Crystal record: Co2NiRhCu2 (Pmm2)

Co2NiRhCu2 was modelled from CoNiCu (Imm2; itself made from Cu by substitution) by making a 1 + 1 superlattice of Ni and Rh (001) planes (on the ordered crystal's own axes).

Structure relaxed by PBEsol in the program VASP. Also run on that structure: SCAN (GPAW). Relaxed separately: the machine-learned potential PET-OMat-S.

Computing times, on virtual CPUs of a shared server
Method | k-points | One run
PBEsol (VASP) | 15×10×5 | not given
SCAN (GPAW) | 15×10×5 | 20 min on 8 CPUs
PET-OMat-S | n/a | under 1 s on 1 CPU
One run is the wall time to compute the 6-atom cell from scratch, at fixed geometry with those k-points, plus any analysis of its bands, orbitals and charges, which differs between methods.

The density of states is a broadened average over interpolated bands, and can be 20% or more from the value at the Fermi level itself. Bulk Co2NiRhCu2 (1 + 1 superlattice) was computed with parallel spins. At its relaxed geometry under PBEsol, one antiparallel start ends about 20 meV per magnetic atom higher, and no other order was tried.

Orthorhombic, Pmm2 (No. 25), with a = 2.554 Å, b = 3.519 Å, c = 7.577 Å
Co 1a (0, 0, 0.329), 1d (1/2, 1/2, 0.840)
Rh 1d (1/2, 1/2, 0.496)
Ni 1a (0, 0, 0.999)
Cu 1d (1/2, 1/2, 0.160), 1a (0, 0, 0.677)

At 0 K, PET-OMat-S finds no imaginary vibration in a supercell of 48 atoms. In PBEsol it is unstable against its elements.

Property | PBEsol | PET-OMat-S | SCAN
Formation energy (eV/atom) | 0.106 | 0.095 | n/a
Spin moment per atom (μB) | 0.78 | n/a | 0.87
Volume per atom (Å³) | 11.35 | 11.81 | n/a
Bulk modulus (GPa) | n/a | 166 | n/a
Density of states within 0.4 eV of E_F (states/eV per atom) | 1.09 | n/a | 0.72

It has no band gap in PBEsol.